Relaxed structures: ScHf2Si2

Films of ScHf2Si2 with (100) faces were cut to different thicknesses. Each has the bulk's composition, and bare surfaces. Indices refer to the conventional cell of the ordered crystal (P4/mbm). The in-plane lattice was held at the bulk's, and all atoms relaxed.

ScHf2Si2 (P4/mbm), relaxed in PBEsol:
{"group": "P4/mbm", "cell": {"a": 6.991, "c": 3.639}, "sites": [["Hf", "4h", 0.1721, 0.6721, 0.5], ["Sc", "2a", 0, 0, 0], ["Si", "4g", 0.1239, 0.3761, 0]]}

The (100) surface of ScHf2Si2 (P4/mbm), 3.5 Å film, relaxed in r2SCAN:
5
Lattice="7.0198 0 0 0 3.6976 0 0 0 15.406" pbc="T T F"
Hf 5.937 1.849 6.627
Si 0.829 0 6.826
Sc 3.51 0 7.703
Si 6.191 0 8.58
Hf 1.083 1.849 8.779

The (100) surface of ScHf2Si2 (P4/mbm), 3.5 Å film, relaxed in PBEsol:
5
Lattice="6.9913 0 0 0 3.6387 0 0 0 15.406" pbc="T T F"
Hf 5.864 1.819 6.643
Si 0.819 0 6.809
Sc 3.496 0 7.703
Si 6.172 0 8.597
Hf 1.127 1.819 8.763

The (100) surface of ScHf2Si2 (P4/mbm), 7.0 Å film, relaxed in r2SCAN:
10
Lattice="7.0198 0 0 0 3.6976 0 0 0 18.9016" pbc="T T F"
Hf 5.94 1.849 6.661
Si 0.782 0 6.938
Sc 3.524 0 7.595
Si 6.136 0 8.625
Hf 1.169 1.849 8.994
Hf 4.679 1.849 9.908
Si 2.626 0 10.277
Sc 0.014 0 11.306
Si 4.292 0 11.963
Hf 2.43 1.849 12.24

The (100) surface of ScHf2Si2 (P4/mbm), 7.0 Å film, relaxed in PBEsol:
10
Lattice="6.9913 0 0 0 3.6387 0 0 0 18.9016" pbc="T T F"
Hf 5.884 1.819 6.652
Si 0.79 0 6.92
Sc 3.509 0 7.633
Si 6.113 0 8.612
Hf 1.183 1.819 8.97
Hf 4.679 1.819 9.932
Si 2.617 0 10.29
Sc 0.014 0 11.269
Si 4.285 0 11.981
Hf 2.388 1.819 12.25

The (100) surface of ScHf2Si2 (P4/mbm), 10.5 Å film, relaxed in r2SCAN:
15
Lattice="7.0198 0 0 0 3.6976 0 0 0 22.3971" pbc="T T F"
Hf 5.894 1.849 6.64
Si 0.749 0 6.895
Sc 3.509 0 7.628
Si 6.115 0 8.606
Hf 1.215 1.849 8.896
Hf 4.675 1.849 9.957
Si 2.637 0 10.337
Sc 0 0 11.199
Si 4.382 0 12.06
Hf 2.345 1.849 12.44
Hf 5.805 1.849 13.501
Si 0.905 0 13.791
Sc 3.51 0 14.769
Si 6.271 0 15.502
Hf 1.126 1.849 15.757

The (100) surface of ScHf2Si2 (P4/mbm), 10.5 Å film, relaxed in PBEsol:
15
Lattice="6.9913 0 0 0 3.6387 0 0 0 22.3971" pbc="T T F"
Hf 5.841 1.819 6.641
Si 0.759 0 6.896
Sc 3.492 0 7.662
Si 6.095 0 8.608
Hf 1.217 1.819 8.903
Hf 4.663 1.819 9.962
Si 2.624 0 10.343
Sc 0 0 11.199
Si 4.368 0 12.054
Hf 2.328 1.819 12.435
Hf 5.774 1.819 13.494
Si 0.897 0 13.789
Sc 3.499 0 14.735
Si 6.233 0 15.502
Hf 1.15 1.819 15.756

The (100) surface of ScHf2Si2 (P4/mbm), 14.0 Å film, relaxed in r2SCAN:
20
Lattice="7.0198 0 0 0 3.6976 0 0 0 25.8926" pbc="T T F"
Hf 5.905 1.849 6.632
Si 0.761 0 6.891
Sc 3.519 0 7.614
Si 6.125 0 8.6
Hf 1.212 1.849 8.9
Hf 4.692 1.849 9.945
Si 2.647 0 10.317
Sc 0.014 0 11.21
Si 4.39 0 12.048
Hf 2.324 1.849 12.382
Hf 5.834 1.849 13.511
Si 0.88 0 13.845
Sc 3.524 0 14.683
Si 6.157 0 15.575
Hf 1.182 1.849 15.947
Hf 4.722 1.849 16.993
Si 2.615 0 17.293
Sc 0.009 0 18.278
Si 4.27 0 19.002
Hf 2.395 1.849 19.26

The (100) surface of ScHf2Si2 (P4/mbm), 14.0 Å film, relaxed in PBEsol:
20
Lattice="6.9913 0 0 0 3.6387 0 0 0 25.8926" pbc="T T F"
Hf 5.852 1.819 6.64
Si 0.768 0 6.896
Sc 3.504 0 7.656
Si 6.107 0 8.61
Hf 1.22 1.819 8.909
Hf 4.681 1.819 9.958
Si 2.635 0 10.33
Sc 0.014 0 11.213
Si 4.374 0 12.053
Hf 2.305 1.819 12.399
Hf 5.801 1.819 13.493
Si 0.878 0 13.84
Sc 3.51 0 14.68
Si 6.131 0 15.563
Hf 1.186 1.819 15.934
Hf 4.715 1.819 16.984
Si 2.612 0 17.283
Sc 0.008 0 18.236
Si 4.264 0 18.997
Hf 2.357 1.819 19.252
